LiZrRuAs (F-43m)

LiZrRuAs was modelled from LiZrRuSb (F-43m) by replacing Sb by As.

How was it computed?
The geometry is from r2SCAN (VASP, 520 eV cutoff) under symmetry constraints. Single-point runs followed with the hybrid HSE06 (VASP).

Computing times, on virtual CPUs of a shared Intel Xeon server
Method | k-points | One run
r2SCAN (VASP) | 8×8×8 | not given
MS2 (GPAW) | 8×8×8 | 49 s on 2 CPUs
TASK (VASP) | 8×8×8 | not given
HSE06 (VASP) | 5×5×5 | not given
DD-r2SCANH (VASP) | 5×5×5 | not given
PBEsol+DMFT (w2dynamics) | 16×16×16 | not given
One run is the wall time to compute the 4-atom cell from scratch, at fixed geometry with those k-points, plus any analysis of its bands, orbitals and charges, which differs between methods. One run of DD-r2SCANH (VASP) leaves out the run for its permittivity. DMFT's k-points and times are for primitive cells, which can have fewer atoms, and one run covers its bands and all the iterations of its loop.

A mobility here is the drift mobility that phonons alone allow, with no impurities, defects or alloy disorder; a Hall mobility can be 0.6 to 2 times that. It is from the Boltzmann equation at the r2SCAN geometry, with bands fitted to a separate HSE06 run and spin–orbit coupling added. The phonons and couplings are PBEsol's, as the program for them takes no meta-GGA. The phonons are adjusted to match the speeds of sound and zone-centre vibrations of r2SCAN (VASP), and PBEsol's permittivity is lowered by a rule tuned to measured ones. In tests with r2SCAN the mobility was 0.7 to 1.2 times the highest measured one for the purest crystals (Si, Ge, GaAs and InP). Across 33 crystals this ratio was typically 1.3, as it was with PBEsol, and between 0.8 and 5 in four cases out of five. A change of under about 10% can be numerical.

Where are the atoms?
The crystal is cubic (F-43m). Its primitive cell in POSCAR format:
LiZrRuAs
1.0
0 3.1016 3.1016
3.1016 0 3.1016
3.1016 3.1016 0
Li Zr Ru As
1 1 1 1
Direct
0 0 0
0.75 0.75 0.75
0.5 0.5 0.5
0.25 0.25 0.25

What does the calculation predict?
Band gap (eV): r2SCAN gives 0.90, HSE06 gives 1.30
Formation energy (eV/atom): r2SCAN gives −0.691
Volume per atom (Å³): r2SCAN gives 14.92
Electron mobility at 300 K (mean over directions), in cm²/(V s): r2SCAN gives 134.3

In r2SCAN the gap is indirect; the valence edge is mainly Ru d; the conduction edge is mainly As s, Zr s and Ru s. All-electron LDA in the program Elk disagrees on the band gap, giving 0.41 eV. Local-orbital vdW-DF-cx in the program SIESTA disagrees on the band gap, giving 0.48 eV. Dynamical mean-field theory (PBEsol+DMFT in w2dynamics; U = 4.7 eV and J = 0.62 eV on Ru d; a static U of 2 eV on As p) describes the paramagnet at 600 K. Such results depend on U and J, and a gap is typically 0.6 eV off. The paramagnet is an insulator, whose gap is set by a wide band with few states. It has a gap of about 0.6 eV and no large unscreened d moment.

What is known of its stability?
At 0 K, r2SCAN finds no imaginary vibration at the zone centre, though the machine-learned potential SevenNet-0+D3(BJ) finds it unstable against strain.